Relaxed structures: SnGeSb2Se2Te3

The amount of Pb in SnGeSb2Se2Te3 was varied, by putting it in place of one Sb atom (next to 2 Se and 4 Te) in cells of 36 and 18 atoms. In each cell the atoms and the lattice relaxed.

SnGeSb2Se2Te3 (Cm), relaxed in SCAN (VASP):
{"group": "Cm", "cell": {"a": 13.513, "b": 5.955, "c": 9.402, "beta": 133.87}, "sites": [["Ge", "2a", 0.2256, 0.5, 0.6397], ["Sb", "2a", 0.096, 0, 0.7785], ["Sb", "2a", 0.3815, 0.5, 0.1778], ["Se", "2a", 0.1189, 0.5, 0.8086], ["Se", "2a", 0.4772, 0.5, 0.9728], ["Sn", "2a", 0.4986, 0, 0.0094], ["Te", "2a", 0.1988, 0, 0.5932], ["Te", "2a", 0.3027, 0.5, 0.4068], ["Te", "2a", 0.4006, 0, 0.2132]]}

SnGeSb2Se2Te3 (Cm), relaxed in PBE (CP2K):
{"group": "Cm", "cell": {"a": 13.8, "b": 6.064, "c": 9.679, "beta": 134.15}, "sites": [["Ge", "2a", 0.2268, 0.5, 0.6565], ["Sb", "2a", 0.094, 0, 0.7752], ["Sb", "2a", 0.3827, 0.5, 0.1896], ["Se", "2a", 0.123, 0.5, 0.8118], ["Se", "2a", 0.4769, 0.5, 0.9656], ["Sn", "2a", 0.497, 0, 0.0073], ["Te", "2a", 0.197, 0, 0.5941], ["Te", "2a", 0.3038, 0.5, 0.3998], ["Te", "2a", 0.3988, 0, 0.2002]]}

Pb substituting for Sb (next to 2 Se and 4 Te) in SnGeSb2Se2Te3 (Cm), 12.5% Pb, relaxed in PBEsol (VASP):
36
Lattice="-6.5689 5.9269 6.5761 6.5632 5.8875 -6.5464 -6.8134 -5.9208 -6.8157" pbc="T T T"
Pb -1.325 0.002 -10.644
Sb 1.227 2.969 -9.413
Te -2.966 -0.028 -7.971
Se -6.639 0.021 -6.665
Sn -0.213 0.009 -6.696
Se -6.566 5.927 -6.714
Se 0.047 2.965 -6.536
Ge -4.315 0.009 -5.514
Te -4.045 -2.997 -5.438
Te -4.043 2.902 -5.424
Ge 2.398 2.987 -5.378
Ge -4.317 5.924 -5.437
Te 2.585 5.855 -5.333
Te -8.264 -2.897 -4.131
Sb -7.919 0.019 -4.057
Te -8.251 2.921 -4.104
Te -1.541 -0.044 -3.962
Sb -1.214 2.97 -3.988
Te -1.555 5.864 -3.909
Se -5.472 -0.016 -2.857
Sb -5.33 3.03 -2.85
Se 1.248 2.966 -2.795
Se -5.297 5.886 -2.829
Se 1.242 8.879 -2.782
Sb 1.342 5.899 -2.726
Te -9.477 -0.082 -1.48
Te -2.777 2.591 -1.363
Te -2.775 8.685 -1.347
Sn -6.781 0.035 -0.109
Se -6.521 2.988 0.016
Sn -0.102 3.039 -0.007
Sn -0.088 8.95 0.007
Ge -4.152 3.022 1.162
Te -3.916 5.884 1.211
Sb -7.778 2.991 2.566
Sb -5.191 5.917 3.814

Pb substituting for Sb (next to 2 Se and 4 Te) in SnGeSb2Se2Te3 (Cm), 25% Pb, relaxed in PBEsol (VASP):
18
Lattice="0.0911 -2.982 6.6337 6.7167 2.9507 0.0706 -6.6752 5.9815 6.5575" pbc="T T T"
Pb 5.594 2.967 2.719
Se 1.538 -0.078 3.918
Sb 1.405 3.121 3.937
Te -2.682 5.592 5.305
Te 3.944 2.975 5.434
Sn 0.002 0.085 6.618
Se -6.405 5.965 6.605
Se 0.21 2.959 6.724
Sn -0.016 6.055 6.675
Te 2.771 -0.037 7.949
Te -3.901 2.943 7.852
Ge 2.549 2.994 7.885
Ge -4.133 6.022 7.879
Te -1.376 0.037 9.285
Sb -1.118 2.994 9.33
Te -1.373 5.906 9.403
Sb -5.153 3.169 10.481
Se 1.363 2.891 10.556

Pb substituting for Sb (next to 2 Se and 4 Te) in SnGeSb2Se2Te3 (Cm), 25% Pb, relaxed in SCAN (VASP):
18
Lattice="0.09 -3.0378 6.739 6.754 2.9668 0.0525 -6.7781 6.1206 6.6763" pbc="T T T"
Te 2.621 2.914 1.361
Pb 5.552 2.985 2.734
Se 1.528 -0.153 3.901
Sb 1.379 3.236 4.007
Te -2.687 5.929 5.415
Te 3.94 2.971 5.492
Se -6.5 6.009 6.741
Sn -0.081 0.199 6.759
Se 0.18 2.951 6.841
Sn -0.026 6.218 6.783
Te -3.964 2.954 8.005
Ge 2.538 3.006 7.975
Ge -4.265 6.14 8.044
Te -1.403 0.019 9.421
Sb -1.201 3.037 9.542
Te -1.343 5.989 9.489
Sb -5.214 3.302 10.635
Se 1.368 2.878 10.688

Pb substituting for Sb (next to 2 Se and 4 Te) in SnGeSb2Se2Te3 (Cm), 25% Pb, relaxed in PBE (CP2K):
18
Lattice="0.0746 -3.0561 6.7691 6.9206 2.948 0.0184 -7.121 6.4066 6.8383" pbc="T T T"
Te 2.668 2.908 1.343
Pb 5.505 2.992 2.803
Te -1.417 3.153 2.775
Se 1.531 -0.185 3.907
Sb 1.397 3.393 4.018
Te -2.834 6.038 5.499
Te 4.096 2.719 5.553
Sn -0.196 0.36 6.8
Sn -0.205 6.419 6.847
Se 0.147 3.205 6.87
Se -6.87 6.351 6.884
Te -4.157 3.134 8.143
Ge 2.41 3.239 8.119
Ge -4.707 6.489 8.243
Te -1.421 6.193 9.607
Sb -1.463 3.182 9.695
Se 1.342 3.039 10.738
Sb -5.554 3.522 10.784
